Relaxed structures: MgSn2Sb2

Films of MgSn2Sb2 were cut with (010) or (110) faces. Each has the bulk's composition, and bare surfaces. Indices refer to the conventional cell of the ordered crystal (Cmc21). The in-plane lattice was held at the bulk's, and all atoms relaxed.

MgSn2Sb2 (Cmc21), relaxed in PBEsol:
{"group": "Cmc2_1", "cell": {"a": 4.73, "b": 17.145, "c": 6.768}, "sites": [["Mg", "4a", 0, 0.0976, 0.9949], ["Sb", "4a", 0, 0.0747, 0.4224], ["Sb", "4a", 0, 0.3132, 0.3856], ["Sn", "4a", 0, 0.3076, 0.837], ["Sn", "4a", 0, 0.4781, 0.2048]]}

The (010) surface of MgSn2Sb2 (Cmc21), 8.6 Å film, relaxed in r2SCAN:
10
Lattice="7.1973 0 0 0 4.6782 0 0 0 19.5992" pbc="T T F"
Sn 2.248 0 6.648
Sb 6.496 0 6.645
Mg 0.062 2.339 8.08
Sb 2.981 2.339 8.519
Sn 5.089 0 9.21
Sn 1.49 0 10.389
Sb 6.58 2.339 11.08
Mg 3.66 2.339 11.519
Sb 2.897 0 12.954
Sn 5.846 0 12.951

The (010) surface of MgSn2Sb2 (Cmc21), 8.6 Å film, relaxed in PBEsol:
10
Lattice="6.7685 0 0 0 4.7301 0 0 0 19.5992" pbc="T T F"
Sn 2.129 0 6.654
Sb 5.955 0 6.71
Mg 6.743 2.365 8.075
Sb 2.935 2.365 8.42
Sn 4.875 0 9.471
Sn 1.491 0 10.128
Sb 6.319 2.365 11.179
Mg 3.359 2.365 11.524
Sb 2.571 0 12.889
Sn 5.514 0 12.946

The (110) surface of MgSn2Sb2 (Cmc21), 9.1 Å film, relaxed in r2SCAN:
20
Lattice="7.1973 0 0 0 9.0139 0 0 0 21.4371" pbc="T T F"
Sb 6.411 7.884 6.367
Mg 3.735 7.997 7.077
Sb 6.821 3.701 7.733
Sn 5.188 1.346 8.013
Sn 1.115 0.105 8.178
Sn 2.558 3.517 8.162
Sn 5.885 6.377 8.958
Sb 2.731 6.387 9.074
Sb 6.489 0.268 10.518
Mg 0.013 3.116 10.521
Sb 2.89 2.281 10.919
Mg 3.612 8.448 10.916
Sb 6.329 5.176 12.363
Sn 2.287 5.186 12.479
Sn 4.714 2.444 13.259
Sn 6.157 8.046 13.275
Sn 1.59 1.203 13.424
Sb 3.222 7.863 13.705
Mg 0.136 3.566 14.36
Sb 2.813 3.679 15.07

The (110) surface of MgSn2Sb2 (Cmc21), 9.1 Å film, relaxed in PBEsol:
20
Lattice="6.7685 0 0 0 8.8924 0 0 0 21.4371" pbc="T T F"
Sb 6.27 7.729 6.663
Mg 3.475 7.519 6.789
Sb 6.072 3.588 7.692
Sn 2.272 3.547 7.921
Sn 4.765 1.004 8.258
Sn 1.436 0.371 8.403
Sb 2.519 6.294 9.122
Sn 5.619 6.212 9.184
Mg 6.63 2.95 10.423
Sb 2.833 2.549 10.661
Sb 6.217 8.858 10.776
Mg 3.246 8.458 11.014
Sb 5.904 5.113 12.316
Sn 2.234 5.196 12.253
Sn 4.82 2.144 13.034
Sn 1.381 1.511 13.179
Sn 5.657 7.861 13.516
Sb 2.688 7.819 13.745
Mg 0.09 3.889 14.648
Sb 2.886 3.678 14.774
